Crystal record: SnZnHf2O6 (R3)

This crystal was modelled from SnZnGe2O6 (R3; itself made from ZnGeO3 by substitution) by rearranging the Zn and Ge atoms into a pattern of space group R3, then replacing Ge by Hf.

We optimised the atoms and lattice with plane-wave r2SCAN+rVV10 in VASP, keeping the symmetry. We then ran the hybrid HSE06 (VASP) on the result. For comparison we relaxed it with rev-vdW-DF2 (VASP).

Computing times, on virtual CPUs of a shared Intel Xeon server
Method | k-points | One run
r2SCAN+rVV10 (VASP) | 6×6×6 | 3.5 min on 6 CPUs
rev-vdW-DF2 (VASP) | 6×6×6 | 2.5 min on 2 CPUs
MS2 (VASP) | 6×6×6 | 10 min on 2 CPUs
TM (VASP) | 6×6×6 | 8.1 min on 2 CPUs
HSE06 (VASP) | 3×3×3 | 4.5 min on 8 CPUs
N12-SX (VASP) | 3×3×3 | 5 min on 8 CPUs
HSE06+BSE (VASP) | 6×6×6 | 32 min on 16 CPUs
One run is the wall time to compute the 10-atom cell from scratch, at fixed geometry with those k-points, plus any analysis of its bands, orbitals and charges, which differs between methods. The time of a method with +BSE in its name includes its semilocal bands and screening, but not the run whose gap it borrows.

Optical values are for the mean permittivity over polarisations, from direct transitions, broadened by 0.1 eV or more, and lack excitons, local fields and phonons. They have a k-mesh of their own (8×8×8), which can leave them a few per cent off. For HSE06 they come from the transitions of r2SCAN+rVV10, all moved by the difference between the direct gaps, which can jump by a few tenths of an eV where that gap changes its k-point or its bands. The onset of absorption is not the band gap. In tests on known crystals, it was typically 23% too low in PBEsol and 8% too low in r2SCAN, but 9% too high with the hybrid HSE06. In tests on transparent crystals, the index at 589 nm was typically 11% too high in PBEsol and 6% too high in r2SCAN, and 3 or 4% off with the hybrid HSE06.

Band gap (eV): r2SCAN+rVV10 gives 3.10, HSE06 gives 3.91, rev-vdW-DF2 gives 2.69
Formation energy (eV/atom): r2SCAN+rVV10 gives −2.820, rev-vdW-DF2 gives −2.716
Volume per atom (Å³): r2SCAN+rVV10 gives 15.66, rev-vdW-DF2 gives 15.52
Onset of strong absorption (10 per μm), in eV: r2SCAN+rVV10 gives 3.63, HSE06 gives 4.43, rev-vdW-DF2 gives 3.23
Reflectance at 589 nm (%): r2SCAN+rVV10 gives 12.7, HSE06 gives 11.2, rev-vdW-DF2 gives 15.3
Refractive index at 589 nm: r2SCAN+rVV10 gives 2.11, HSE06 gives 2.00, rev-vdW-DF2 gives 2.29

In r2SCAN+rVV10 the gap is indirect; the valence edge is mainly O p and Sn s. Excitons were added by the Bethe-Salpeter equation (HSE06+BSE, in VASP), on r2SCAN bands moved rigidly to the gap of HSE06. In tests, such excitons' binding energies lay 10 to 90% above those of published calculations. The ions are held still. In a polar crystal their screening weakens the real binding, at times severalfold if it is well under 1 eV. The equation's k-mesh and limited bands can put its refractive index 5% off, or 10% near the absorption edge. HSE06's gap is often 1 to 3 eV too narrow in a wide-gap crystal, and about 1 eV in a thin film, which puts the excitons too low by as much, and an index up to 15% too high. In HSE06+BSE, the lowest direct exciton's binding energy is 0.69 eV, the lowest bright exciton's energy is 3.75 eV, the onset of strong absorption is 3.60 eV and the mean refractive index at 589 nm is 2.15. The binding energy counts from the smallest direct gap, and that exciton is bright.

{"space_group": "R3 (No. 146, hexagonal axes)", "abc_angstrom": [5.419, 5.419, 18.472], "angles": [90, 90, 120], "sites": [["O", "9b", 0.0097, 0.3349, 0.0361], ["O", "9b", 0.3346, 0.3163, 0.252], ["Hf", "3a", 0, 0, 0.3095], ["Zn", "3a", 0, 0, 0.5759], ["Hf", "3a", 0, 0, 0.9792], ["Sn", "3a", 0, 0, 0.7658]]}